Relaxed structures from a DFT study of Ru on C's site in SiC (F-43m); neutral

They can include metastable forms, forms that only their symmetry keeps from distorting, and reference structures, such as a clean host or a free molecule. Many lattices were held, and may come from another functional.

A supercell with the defect (31 C, 1 Ru and 32 Si atoms), relaxed in r2SCAN:
64
Lattice="0 8.7081 0 -8.7081 0 0 0 0 8.7081" pbc="T T T"
Si -4.348 0 -0.001
Si -2.183 2.178 -0.001
Si 0 4.361 -0.001
Si -6.53 6.526 -0.001
Ru -7.619 1.09 1.088
C -3.265 1.089 1.089
C -5.393 3.316 1.094
C -1.138 3.316 1.083
C -7.619 5.443 1.089
C -3.265 5.443 1.089
C -5.393 7.571 1.083
C -1.138 7.571 1.094
Si -2.183 0 2.178
Si -4.348 2.178 2.178
Si -6.53 4.361 2.178
Si -2.201 4.379 2.183
Si -4.329 6.507 2.183
Si 0 6.526 2.178
Si -0.158 2.336 2.336
Si -6.373 8.55 2.335
C -5.393 1.095 3.315
C -1.138 1.083 3.315
C -7.614 3.316 3.315
C -3.267 3.271 3.27
C -5.438 5.441 3.27
C -1.093 5.445 3.27
C -7.625 7.571 3.315
C -3.263 7.615 3.27
Si 0 0 4.36
Si -6.53 2.178 4.36
Si -2.201 2.183 4.379
Si -4.353 4.355 4.355
Si -0.005 4.379 4.379
Si -6.525 6.507 4.379
Si -2.178 6.531 4.355
Si -4.329 8.703 4.379
C -7.619 1.089 5.443
C -3.265 1.089 5.443
C -5.438 3.271 5.441
C -1.093 3.271 5.445
C -7.619 5.443 5.443
C -3.265 5.443 5.443
C -5.438 7.615 5.445
C -1.093 7.615 5.441
Si -6.53 0 6.525
Si -4.329 2.183 6.507
Si 0 2.178 6.525
Si -6.525 4.379 6.507
Si -2.178 4.355 6.53
Si -4.353 6.531 6.53
Si -0.005 6.507 6.507
Si -2.201 8.703 6.507
C -5.393 1.083 7.57
C -1.138 1.095 7.57
C -7.625 3.316 7.57
C -3.263 3.271 7.615
C -5.438 5.445 7.615
C -1.093 5.441 7.615
C -7.614 7.571 7.57
C -3.267 7.615 7.615
Si -6.372 2.337 8.549
Si -0.158 8.55 8.55
Si -4.329 4.379 8.703
Si -2.201 6.507 8.703

A supercell with the defect (107 C, 1 Ru and 108 Si atoms), relaxed in r2SCAN:
216
Lattice="0 13.0622 0 -13.0622 0 0 0 0 13.0622" pbc="T T T"
Si -2.187 2.178 -0.001
Si -10.884 10.875 -0.001
Ru -11.975 1.087 1.09
C -7.618 1.088 1.089
C -3.267 1.088 1.089
C -9.741 3.322 1.092
C -5.443 3.268 1.089
C -1.144 3.321 1.083
C -11.974 5.444 1.089
C -7.599 5.463 1.089
C -3.286 5.463 1.087
C -9.794 7.62 1.089
C -5.443 7.62 1.088
C -1.091 7.619 1.089
C -11.974 9.795 1.089
C -7.599 9.776 1.087
C -3.286 9.776 1.09
C -9.741 11.918 1.083
C -1.145 11.917 1.094
C -5.443 11.971 1.089
Si -2.187 -0.001 2.178
Si -8.698 2.179 2.177
Si -4.356 2.179 2.179
Si -10.883 4.364 2.177
Si -6.527 4.359 2.179
Si -2.213 4.39 2.184
Si -8.703 6.535 2.179
Si -4.363 6.54 2.18
Si -0.002 6.533 2.179
Si -10.883 8.706 2.179
Si -6.522 8.699 2.18
Si -2.182 8.704 2.18
Si -8.672 10.849 2.184
Si -4.358 10.88 2.18
Si -0.001 10.875 2.178
Si -6.529 13.06 2.179
Si -0.164 2.34 2.341
Si -10.722 12.899 2.341
C -9.741 1.094 3.321
C -5.443 1.088 3.268
C -1.145 1.084 3.322
C -11.969 3.321 3.321
C -7.614 3.269 3.269
C -3.276 3.273 3.274
C -9.793 5.448 3.269
C -5.443 5.447 3.269
C -1.097 5.453 3.274
C -11.974 7.619 3.268
C -7.615 7.619 3.269
C -3.27 7.62 3.27
C -9.789 9.786 3.274
C -5.442 9.792 3.27
C -1.092 9.791 3.269
C -11.979 11.917 3.322
C -7.61 11.966 3.274
C -3.271 11.97 3.269
Si -0.001 -0.001 4.364
Si -10.884 2.178 4.364
Si -6.527 2.18 4.359
Si -2.213 2.182 4.391
Si -8.706 4.356 4.355
Si -4.361 4.36 4.36
Si -0.007 4.39 4.39
Si -10.882 6.535 4.359
Si -6.531 6.532 4.357
Si -2.183 6.538 4.36
Si -8.702 8.702 4.36
Si -4.354 8.708 4.357
Si -0.002 8.704 4.359
Si -10.88 10.849 4.391
Si -6.525 10.879 4.36
Si -2.179 10.884 4.356
Si -8.672 13.056 4.39
Si -4.358 13.06 4.359
C -11.974 1.088 5.444
C -9.793 3.269 5.448
C -5.443 3.269 5.447
C -7.618 5.444 5.444
C -3.269 5.446 5.446
C -9.793 7.619 5.447
C -5.443 7.619 5.445
C -1.093 7.62 5.447
C -7.616 9.793 5.446
C -3.267 9.795 5.444
C -5.442 11.97 5.447
C -1.092 11.97 5.448
C -7.599 1.09 5.463
C -3.286 1.087 5.463
C -1.097 3.273 5.453
C -11.972 5.463 5.463
C -11.975 9.776 5.463
C -9.789 11.965 5.453
Si -8.703 2.18 6.535
Si -4.363 2.179 6.54
Si -0.002 2.179 6.533
Si -10.882 4.359 6.535
Si -6.531 4.358 6.531
Si -2.183 4.36 6.538
Si -8.705 6.532 6.531
Si -4.356 6.533 6.533
Si -0.003 6.54 6.54
Si -10.883 8.7 6.54
Si -6.529 8.706 6.533
Si -2.18 8.708 6.531
Si -8.702 10.879 6.538
Si -4.354 10.882 6.531
Si -0.002 10.88 6.535
Si -10.883 13.06 6.533
Si -6.522 13.06 6.54
Si -2.182 13.06 6.535
C -9.794 1.088 7.62
C -5.443 1.089 7.62
C -1.091 1.088 7.62
C -11.974 3.268 7.62
C -7.615 3.269 7.619
C -3.27 3.269 7.62
C -9.793 5.447 7.619
C -5.443 5.444 7.62
C -1.092 5.447 7.62
C -11.973 7.62 7.62
C -7.618 7.62 7.62
C -3.268 7.619 7.62
C -9.793 9.792 7.62
C -5.443 9.795 7.62
C -1.093 9.792 7.619
C -11.974 11.971 7.62
C -7.615 11.97 7.62
C -3.27 11.97 7.619
Si -10.883 2.18 8.706
Si -6.522 2.179 8.699
Si -2.182 2.18 8.704
Si -8.702 4.361 8.701
Si -4.354 4.358 8.708
Si -0.002 4.359 8.704
Si -10.883 6.54 8.699
Si -6.529 6.533 8.706
Si -2.18 6.532 8.708
Si -8.705 8.708 8.708
Si -4.356 8.706 8.706
Si -0.003 8.699 8.699
Si -10.882 10.881 8.704
Si -6.531 10.882 8.708
Si -2.183 10.879 8.702
Si -8.703 13.06 8.704
Si -4.363 13.06 8.699
Si -0.002 13.06 8.706
C -11.974 1.088 9.795
C -7.599 1.088 9.776
C -3.286 1.09 9.776
C -9.789 3.273 9.786
C -5.442 3.269 9.792
C -1.092 3.269 9.791
C -7.616 5.446 9.793
C -3.267 5.444 9.795
C -11.975 5.463 9.776
C -9.793 7.62 9.792
C -5.443 7.62 9.795
C -1.092 7.619 9.792
C -11.972 9.776 9.776
C -7.618 9.795 9.795
C -3.269 9.793 9.793
C -9.793 11.97 9.791
C -5.443 11.97 9.792
C -1.097 11.966 9.787
Si -8.672 2.183 10.849
Si -10.879 4.391 10.849
Si -0.007 10.849 10.849
Si -2.213 13.056 10.849
Si -10.883 0 10.875
Si -4.358 2.18 10.88
Si 0 2.179 10.875
Si -6.524 4.361 10.879
Si -2.178 4.356 10.883
Si -8.702 6.538 10.879
Si -4.354 6.532 10.882
Si -0.002 6.535 10.88
Si -10.882 8.705 10.88
Si -6.531 8.708 10.882
Si -2.183 8.702 10.879
Si -8.706 10.884 10.883
Si -4.361 10.879 10.879
Si -6.527 13.06 10.88
C -9.741 1.085 11.918
C -1.144 1.094 11.918
C -11.977 3.322 11.918
C -11.969 11.918 11.918
C -5.443 1.088 11.971
C -7.609 3.273 11.966
C -3.271 3.269 11.97
C -5.442 5.447 11.97
C -1.092 5.448 11.97
C -9.789 5.453 11.966
C -11.974 7.62 11.971
C -7.615 7.62 11.97
C -3.27 7.619 11.97
C -9.793 9.791 11.97
C -5.443 9.792 11.97
C -1.097 9.786 11.966
C -7.614 11.97 11.97
C -3.276 11.965 11.966
Si -10.724 2.339 12.901
Si -0.164 12.899 12.899
Si -8.698 0 13.06
Si -6.529 2.18 13.06
Si -8.672 4.391 13.056
Si -4.358 4.359 13.059
Si 0 4.364 13.06
Si -10.883 6.533 13.06
Si -6.522 6.54 13.06
Si -2.182 6.535 13.059
Si -8.703 8.705 13.059
Si -4.363 8.7 13.06
Si -0.002 8.706 13.06
Si -2.213 10.849 13.057
Si -6.527 10.881 13.059
Si -4.356 13.06 13.06

A supercell with the defect (31 C, 1 Ru and 32 Si atoms), relaxed in HSE06 with r2SCAN's correction to the forces for the k-mesh:
64
Lattice="0 8.6873 0 -8.6873 0 0 0 0 8.6873" pbc="T T T"
Ru -7.605 1.083 1.09
C -3.259 1.085 1.087
C -5.382 3.305 1.092
C -1.135 3.306 1.08
C -7.602 5.429 1.087
C -3.259 5.429 1.087
C -5.382 7.552 1.08
C -1.135 7.552 1.093
Si -2.176 0.001 2.171
Si -4.337 2.173 2.171
Si -6.514 4.35 2.171
Si -2.195 4.369 2.176
Si -4.319 6.492 2.176
Si 0.001 6.511 2.171
Si -0.158 2.332 2.329
Si -6.355 8.53 2.329
C -5.382 1.091 3.307
C -1.136 1.079 3.307
C -7.596 3.306 3.307
C -3.26 3.261 3.263
C -5.426 5.427 3.263
C -1.091 5.431 3.263
C -7.608 7.552 3.307
C -3.257 7.596 3.263
Si 0.001 0.001 4.348
Si -6.514 2.173 4.348
Si -4.342 4.345 4.344
Si -2.172 6.516 4.343
Si -2.195 2.178 4.367
Si -0.005 4.369 4.367
Si -6.509 6.492 4.367
Si -4.319 8.683 4.367
C -7.602 1.085 5.43
C -3.259 1.085 5.431
C -5.426 3.261 5.429
C -1.091 3.261 5.432
C -7.602 5.429 5.431
C -3.259 5.429 5.43
C -5.426 7.596 5.432
C -1.091 7.596 5.429
Si -6.514 0.001 6.509
Si -4.319 2.178 6.491
Si 0.001 2.173 6.509
Si -2.172 4.345 6.514
Si -6.509 4.369 6.491
Si -4.342 6.516 6.514
Si -0.005 6.492 6.49
Si -2.195 8.683 6.49
C -5.382 1.079 7.554
C -1.135 1.091 7.553
C -7.608 3.305 7.554
C -3.257 3.261 7.598
C -5.426 5.431 7.598
C -1.091 5.427 7.598
C -7.596 7.552 7.553
C -3.26 7.596 7.598
Si -6.359 2.328 8.531
Si -0.157 8.53 8.527
Si -4.337 0.001 8.686
Si -2.176 2.173 8.686
Si -4.319 4.369 8.681
Si 0.001 4.35 8.686
Si -6.514 6.511 8.686
Si -2.195 6.492 8.681

A supercell with the defect (31 C, 1 Ru and 32 Si atoms), relaxed in PBEsol with r2SCAN's correction to the forces for the k-mesh:
64
Lattice="0 8.7165 0 -8.7165 0 0 0 0 8.7165" pbc="T T T"
Si -4.352 0.001 -0.001
Si 0.001 4.364 -0.001
Ru -7.625 1.092 1.087
C -3.27 1.089 1.091
C -5.4 3.317 1.098
C -1.139 3.316 1.083
C -7.628 5.447 1.091
C -3.269 5.447 1.091
C -5.4 7.577 1.083
C -1.14 7.577 1.098
Si -2.184 0.001 2.178
Si -4.352 2.18 2.178
Si -6.537 4.364 2.178
Si -2.203 4.384 2.185
Si -4.333 6.514 2.185
Si 0.001 6.533 2.178
Si -0.16 2.34 2.339
Si -6.377 8.557 2.339
C -5.4 1.096 3.318
C -1.14 1.081 3.319
C -7.621 3.316 3.318
C -3.272 3.272 3.274
C -5.445 5.445 3.274
C -1.095 5.449 3.274
C -7.636 7.577 3.319
C -3.268 7.622 3.274
Si 0.001 0.001 4.363
Si -6.536 2.18 4.362
Si -2.203 2.186 4.382
Si -4.356 4.36 4.358
Si -0.006 4.384 4.382
Si -6.53 6.514 4.382
Si -2.179 6.537 4.358
Si -4.333 8.71 4.382
C -7.628 1.089 5.449
C -3.27 1.088 5.449
C -5.445 3.272 5.447
C -7.628 5.447 5.449
C -3.27 5.447 5.449
C -1.095 7.622 5.447
C -1.095 3.272 5.451
C -5.445 7.622 5.451
Si -6.537 0.001 6.531
Si -4.332 2.187 6.511
Si 0.001 2.18 6.531
Si -6.53 4.384 6.511
Si -2.179 4.36 6.536
Si -4.356 6.538 6.536
Si -0.006 6.514 6.512
Si -2.203 8.71 6.512
C -5.4 1.081 7.579
C -1.139 1.096 7.579
C -7.635 3.317 7.579
C -3.267 3.272 7.624
C -5.445 5.449 7.624
C -1.095 5.445 7.624
C -7.621 7.577 7.579
C -3.272 7.622 7.624
Si -6.373 2.344 8.552
Si -0.16 8.557 8.556
Si -2.183 2.18 8.715
Si -4.332 4.384 8.709
Si -6.536 6.533 8.715
Si -2.203 6.514 8.709
